Relaxed structures: Ni2AuSn

In Ni2AuSn, every Au atom was replaced by Pd or In. Each began in the structure of Ni2AuSn, and the atoms and the lattice relaxed within its symmetry.

Ni2AuSn (I4/mmm), relaxed in LDA (VASP):
{"group": "I4/mmm", "cell": {"a": 5.76, "c": 6.704}, "sites": [["Au", "4e", 0, 0, 0.2767], ["Ni", "8h", 0.2314, 0.2314, 0], ["Sn", "4d", 0, 0.5, 0.25]]}

Ni2InSn (P4/mmm), relaxed in r2SCAN (our DFT code):
{"group": "P4/mmm", "cell": {"a": 4.421, "c": 3.131}, "sites": [["In", "1b", 0, 0, 0.5], ["Ni", "2f", 0, 0.5, 0], ["Sn", "1d", 0.5, 0.5, 0.5]]}

Ni2InSn (P4/mmm), relaxed in PBEsol (our DFT code):
{"group": "P4/mmm", "cell": {"a": 4.408, "c": 3.118}, "sites": [["In", "1b", 0, 0, 0.5], ["Ni", "2f", 0, 0.5, 0], ["Sn", "1d", 0.5, 0.5, 0.5]]}

Ni2InSn (P4/mmm), relaxed in LDA (VASP):
{"group": "P4/mmm", "cell": {"a": 4.367, "c": 3.089}, "sites": [["In", "1b", 0, 0, 0.5], ["Ni", "2f", 0, 0.5, 0], ["Sn", "1d", 0.5, 0.5, 0.5]]}

Ni2PdSn (I4/mmm), held on the lattice of Ni2AuSn, relaxed in r2SCAN (our DFT code):
{"group": "I4/mmm", "cell": {"a": 5.797, "c": 6.875}, "sites": [["Ni", "8h", 0.2409, 0.2409, 0], ["Pd", "4e", 0, 0, 0.2626], ["Sn", "4d", 0, 0.5, 0.25]]}

Ni2PdSn (I4/mmm), held on the lattice of Ni2AuSn, relaxed in PBEsol (our DFT code):
{"group": "I4/mmm", "cell": {"a": 5.797, "c": 6.783}, "sites": [["Ni", "8h", 0.234, 0.234, 0], ["Pd", "4e", 0, 0, 0.2729], ["Sn", "4d", 0, 0.5, 0.25]]}

Ni2PdSn (I4/mmm), held on the lattice of Ni2AuSn, relaxed in LDA (VASP):
{"group": "I4/mmm", "cell": {"a": 5.759, "c": 6.706}, "sites": [["Ni", "8h", 0.233, 0.233, 0], ["Pd", "4e", 0, 0, 0.2742], ["Sn", "4d", 0, 0.5, 0.25]]}
